Relaxed structures: VGeSi

Films of VGeSi with (110) faces were cut to different thicknesses. Each has the bulk's composition, and bare surfaces. Indices refer to the conventional cell of the ordered crystal (F222). The in-plane lattice was held at the bulk's, and all atoms relaxed.

The (110) surface of VGeSi (F222), 4.1 Å film, relaxed in PBE:
12
Lattice="8.5456 0 0 0 4.7562 0 0 0 16.3648" pbc="T T F"
Ge 0.356 0.488 6.915
Ge 4.629 2.582 7.033
Si 3.077 0.348 7.127
Si 6.181 0.348 7.127
V 2.055 2.77 7.232
V 7.202 2.77 7.232
V 2.929 3.283 9.133
V 6.328 3.282 9.133
Si 1.908 0.948 9.238
Si 7.35 0.948 9.238
Ge 0.356 3.47 9.332
Ge 4.629 0.808 9.45

The (110) surface of VGeSi (F222), 6.1 Å film, relaxed in PBE:
18
Lattice="8.5456 0 0 0 4.7562 0 0 0 18.404" pbc="T T F"
Ge 4.153 2.412 6.259
Si 6.549 4.521 6.399
Ge 8.241 1.235 7.398
Ge 4.407 0.272 7.745
Si 2.432 3.596 7.654
Si 6.308 2.605 7.932
V 1.994 1.256 8.283
V 0.094 3.654 8.324
V 6.444 0.071 9.202
V 4.245 2.449 9.202
V 0.094 1.245 10.08
V 1.994 3.643 10.121
Si 6.308 2.294 10.472
Si 2.432 1.303 10.75
Ge 4.407 4.627 10.659
Ge 8.241 3.664 11.006
Si 6.549 0.378 12.005
Ge 4.153 2.487 12.145

The (110) surface of VGeSi (F222), 8.2 Å film, relaxed in PBE:
24
Lattice="8.5456 0 0 0 4.7562 0 0 0 20.4431" pbc="T T F"
Ge 4.105 2.62 6.306
Si 6.646 0.284 6.539
V 8.505 3.703 7.313
V 2.217 1.373 7.411
Ge 4.395 0.175 7.667
Si 6.279 2.61 7.676
Ge 8.458 1.33 8.279
Si 2.178 3.75 8.385
V 4.233 2.452 9.137
V 6.418 0.082 9.208
Si 2.106 1.283 9.912
Ge 0.007 3.668 9.9
Ge 4.28 0.077 10.543
Si 6.379 2.462 10.532
V 2.145 3.664 11.235
V 8.505 1.293 11.306
Si 6.451 4.752 12.058
Ge 4.185 2.415 12.165
Si 2.007 1.136 12.768
Ge 0.122 3.57 12.776
V 6.49 2.372 13.032
V 4.232 0.043 13.13
Si 2.373 3.462 13.904
Ge 8.377 1.125 14.137
